Relaxed structures: Ti6CuAl5

In Ti6CuAl5, one Ti atom in 18 (next to 6 Al, 2 Cu and 4 Ti) was replaced by Nb, Mo or Hf. All runs used one cell of 36 atoms, in which the atoms and the lattice relaxed.

Ti6CuAl5 (Cmmm), relaxed in r2SCAN:
{"group": "Cmmm", "cell": {"a": 3.92, "b": 11.707, "c": 8.203}, "sites": [["Al", "2c", 0, 0.5, 0.5], ["Al", "4i", 0, 0.1581, 0], ["Al", "4j", 0, 0.1679, 0.5], ["Cu", "2b", 0, 0.5, 0], ["Ti", "4k", 0, 0, 0.2554], ["Ti", "8n", 0, 0.3332, 0.2451]]}

Ti6CuAl5 (Cmmm), relaxed in PBEsol:
{"group": "Cmmm", "cell": {"a": 3.891, "b": 11.612, "c": 8.175}, "sites": [["Al", "2c", 0, 0.5, 0.5], ["Al", "4i", 0, 0.1566, 0], ["Al", "4j", 0, 0.1682, 0.5], ["Cu", "2b", 0, 0.5, 0], ["Ti", "4k", 0, 0, 0.2571], ["Ti", "8n", 0, 0.3331, 0.2443]]}

Ti6CuAl5 (Cmmm), relaxed in HSE12:
{"group": "Cmmm", "cell": {"a": 3.922, "b": 11.765, "c": 8.151}, "sites": [["Al", "2c", 0, 0.5, 0.5], ["Al", "4i", 0, 0.1603, 0], ["Al", "4j", 0, 0.1674, 0.5], ["Cu", "2b", 0, 0.5, 0], ["Ti", "4k", 0, 0, 0.2535], ["Ti", "8n", 0, 0.3329, 0.2473]]}

Nb substituting for Ti (next to 6 Al, 2 Cu and 4 Ti) in Ti6CuAl5 (Cmmm), 1 in 18, relaxed in r2SCAN:
{"group": "Cmm2", "cell": {"a": 11.695, "b": 11.782, "c": 8.216}, "sites": [["Al", "2b", 0, 0.5, 0.5003], ["Al", "4d", 0.1564, 0, 0.0009], ["Al", "4d", 0.1692, 0, 0.4989], ["Al", "4e", 0, 0.1683, 0.4988], ["Al", "8f", 0.1583, 0.3332, 0.0001], ["Al", "8f", 0.1681, 0.3334, 0.4999], ["Cu", "2b", 0, 0.5, 0.9993], ["Cu", "4e", 0, 0.167, 0.0019], ["Nb", "2a", 0, 0, 0.7401], ["Ti", "2a", 0, 0, 0.2611], ["Ti", "4d", 0.1673, 0.5, 0.2443], ["Ti", "4d", 0.1674, 0.5, 0.7557], ["Ti", "4e", 0, 0.3335, 0.7447], ["Ti", "4e", 0, 0.3336, 0.2556], ["Ti", "8f", 0.1661, 0.1664, 0.7547], ["Ti", "8f", 0.1668, 0.1669, 0.2448]]}

Nb substituting for Ti (next to 6 Al, 2 Cu and 4 Ti) in Ti6CuAl5 (Cmmm), 1 in 18, relaxed in PBEsol:
{"group": "Cmm2", "cell": {"a": 11.608, "b": 11.691, "c": 8.187}, "sites": [["Al", "2b", 0, 0.5, 0.5002], ["Al", "4d", 0.1559, 0, 0.001], ["Al", "4d", 0.1694, 0, 0.499], ["Al", "4e", 0, 0.1682, 0.4989], ["Al", "8f", 0.1569, 0.3333, 0.0001], ["Al", "8f", 0.1683, 0.3333, 0.4999], ["Cu", "2b", 0, 0.5, 0.9995], ["Cu", "4e", 0, 0.1668, 0.0018], ["Nb", "2a", 0, 0, 0.74], ["Ti", "2a", 0, 0, 0.2612], ["Ti", "4d", 0.1673, 0.5, 0.7561], ["Ti", "4d", 0.1673, 0.5, 0.2438], ["Ti", "4e", 0, 0.3335, 0.7435], ["Ti", "4e", 0, 0.3335, 0.2567], ["Ti", "8f", 0.1663, 0.1664, 0.7556], ["Ti", "8f", 0.167, 0.1669, 0.2439]]}

Mo substituting for Ti (next to 6 Al, 2 Cu and 4 Ti) in Ti6CuAl5 (Cmmm), 1 in 18, relaxed in r2SCAN:
{"group": "Cmm2", "cell": {"a": 11.641, "b": 11.777, "c": 8.201}, "sites": [["Al", "2b", 0, 0.5, 0.5002], ["Al", "4d", 0.1512, 0, 0.999], ["Al", "4d", 0.1685, 0, 0.5005], ["Al", "4e", 0, 0.1682, 0.5], ["Al", "8f", 0.1598, 0.3326, 0.9995], ["Al", "8f", 0.1684, 0.3334, 0.5006], ["Cu", "2b", 0, 0.5, 0.9984], ["Cu", "4e", 0, 0.1665, 0.0011], ["Mo", "2a", 0, 0, 0.7369], ["Ti", "2a", 0, 0, 0.2643], ["Ti", "4d", 0.1681, 0.5, 0.243], ["Ti", "4d", 0.1685, 0.5, 0.7567], ["Ti", "4e", 0, 0.3337, 0.2542], ["Ti", "4e", 0, 0.3341, 0.7455], ["Ti", "8f", 0.1635, 0.165, 0.7545], ["Ti", "8f", 0.1663, 0.1666, 0.2454]]}

Mo substituting for Ti (next to 6 Al, 2 Cu and 4 Ti) in Ti6CuAl5 (Cmmm), 1 in 18, relaxed in PBEsol:
{"group": "Cmm2", "cell": {"a": 11.559, "b": 11.682, "c": 8.175}, "sites": [["Al", "2b", 0, 0.5, 0.5], ["Al", "4d", 0.1514, 0, 0.9991], ["Al", "4d", 0.1686, 0, 0.5007], ["Al", "4e", 0, 0.1678, 0.5001], ["Al", "8f", 0.1584, 0.3326, 0.9996], ["Al", "8f", 0.1686, 0.3333, 0.5006], ["Cu", "2b", 0, 0.5, 0.9989], ["Cu", "4e", 0, 0.1664, 0.0008], ["Mo", "2a", 0, 0, 0.7378], ["Ti", "2a", 0, 0, 0.2631], ["Ti", "4d", 0.168, 0.5, 0.2425], ["Ti", "4d", 0.1682, 0.5, 0.7573], ["Ti", "4e", 0, 0.3334, 0.2554], ["Ti", "4e", 0, 0.3341, 0.7442], ["Ti", "8f", 0.1639, 0.165, 0.7551], ["Ti", "8f", 0.1666, 0.1664, 0.2448]]}

Hf substituting for Ti (next to 6 Al, 2 Cu and 4 Ti) in Ti6CuAl5 (Cmmm), 1 in 18, relaxed in r2SCAN:
{"group": "Cmm2", "cell": {"a": 11.789, "b": 11.801, "c": 8.2}, "sites": [["Al", "2b", 0, 0.5, 0.5001], ["Al", "4d", 0.1648, 0, 0.003], ["Al", "4d", 0.1692, 0, 0.4977], ["Al", "4e", 0, 0.1676, 0.4977], ["Al", "8f", 0.1572, 0.3339, 0.0004], ["Al", "8f", 0.1675, 0.3332, 0.4991], ["Cu", "2b", 0, 0.5, 0], ["Cu", "4e", 0, 0.1684, 0.0021], ["Hf", "2a", 0, 0, 0.7517], ["Ti", "2a", 0, 0, 0.2518], ["Ti", "4d", 0.1658, 0.5, 0.7534], ["Ti", "4d", 0.1658, 0.5, 0.2465], ["Ti", "4e", 0, 0.3329, 0.7442], ["Ti", "4e", 0, 0.3335, 0.2559], ["Ti", "8f", 0.1673, 0.1669, 0.2447], ["Ti", "8f", 0.1694, 0.1683, 0.7546]]}

Hf substituting for Ti (next to 6 Al, 2 Cu and 4 Ti) in Ti6CuAl5 (Cmmm), 1 in 18, relaxed in PBEsol:
{"group": "Cmm2", "cell": {"a": 11.682, "b": 11.71, "c": 8.182}, "sites": [["Al", "2b", 0, 0.5, 0.5002], ["Al", "4d", 0.1636, 0, 0.0031], ["Al", "4d", 0.1695, 0, 0.4975], ["Al", "4e", 0, 0.1675, 0.4976], ["Al", "8f", 0.1553, 0.334, 0.0004], ["Al", "8f", 0.1679, 0.3331, 0.4991], ["Cu", "2b", 0, 0.5, 0.9999], ["Cu", "4e", 0, 0.168, 0.0023], ["Hf", "2a", 0, 0, 0.7506], ["Ti", "2a", 0, 0, 0.2528], ["Ti", "4d", 0.1658, 0.5, 0.7542], ["Ti", "4d", 0.1658, 0.5, 0.2457], ["Ti", "4e", 0, 0.3328, 0.742], ["Ti", "4e", 0, 0.3335, 0.2579], ["Ti", "8f", 0.1674, 0.1669, 0.2436], ["Ti", "8f", 0.1696, 0.1683, 0.756]]}

Hf substituting for Ti (next to 6 Al, 2 Cu and 4 Ti) in Ti6CuAl5 (Cmmm), 1 in 18, relaxed in HSE12:
{"group": "Cmm2", "cell": {"a": 11.826, "b": 11.846, "c": 8.146}, "sites": [["Al", "2b", 0, 0.5, 0.5001], ["Al", "4d", 0.1682, 0, 0.5027], ["Al", "4e", 0, 0.1665, 0.9964], ["Al", "4e", 0, 0.1692, 0.5028], ["Al", "8f", 0.1659, 0.3407, 0.9996], ["Al", "8f", 0.1665, 0.3331, 0.501], ["Cu", "2b", 0, 0.5, 0.9996], ["Cu", "4d", 0.1689, 0, 0.9976], ["Hf", "2a", 0, 0, 0.2474], ["Ti", "2a", 0, 0, 0.7487], ["Ti", "4d", 0.1662, 0.5, 0.7453], ["Ti", "4d", 0.1665, 0.5, 0.2545], ["Ti", "4e", 0, 0.334, 0.7515], ["Ti", "4e", 0, 0.3343, 0.2486], ["Ti", "8f", 0.1672, 0.1675, 0.7531], ["Ti", "8f", 0.1691, 0.1702, 0.2476]]}
